Relaxed structures: BaBr2

Hydrostatic pressure was applied to BaBr2. The atoms and the lattice relaxed at each pressure.

BaBr2 (Pnma), relaxed in PBEsol (VASP):
{"group": "Pnma", "cell": {"a": 8.155, "b": 4.9, "c": 9.831}, "sites": [["Ba", "4c", 0.2477, 0.25, 0.8819], ["Br", "4c", 0.0279, 0.25, 0.1693], ["Br", "4c", 0.143, 0.25, 0.57]]}

BaBr2 (Pnma), at 2 GPa, relaxed in PBEsol (VASP):
{"group": "Pnma", "cell": {"a": 7.953, "b": 4.802, "c": 9.691}, "sites": [["Ba", "4c", 0.2473, 0.25, 0.8781], ["Br", "4c", 0.0325, 0.25, 0.1735], ["Br", "4c", 0.1446, 0.25, 0.5672]]}

BaBr2 (Pnma), at 4 GPa, relaxed in PBEsol (VASP):
{"group": "Pnma", "cell": {"a": 7.761, "b": 4.751, "c": 9.576}, "sites": [["Ba", "4c", 0.2454, 0.25, 0.8771], ["Br", "4c", 0.0352, 0.25, 0.1771], ["Br", "4c", 0.1464, 0.25, 0.5655]]}

BaBr2 (Pnma), at 8 GPa, relaxed in PBEsol (VASP):
{"group": "Pnma", "cell": {"a": 7.167, "b": 4.81, "c": 9.428}, "sites": [["Ba", "4c", 0.233, 0.25, 0.8818], ["Br", "4c", 0.0409, 0.25, 0.1929], ["Br", "4c", 0.1585, 0.25, 0.5635]]}
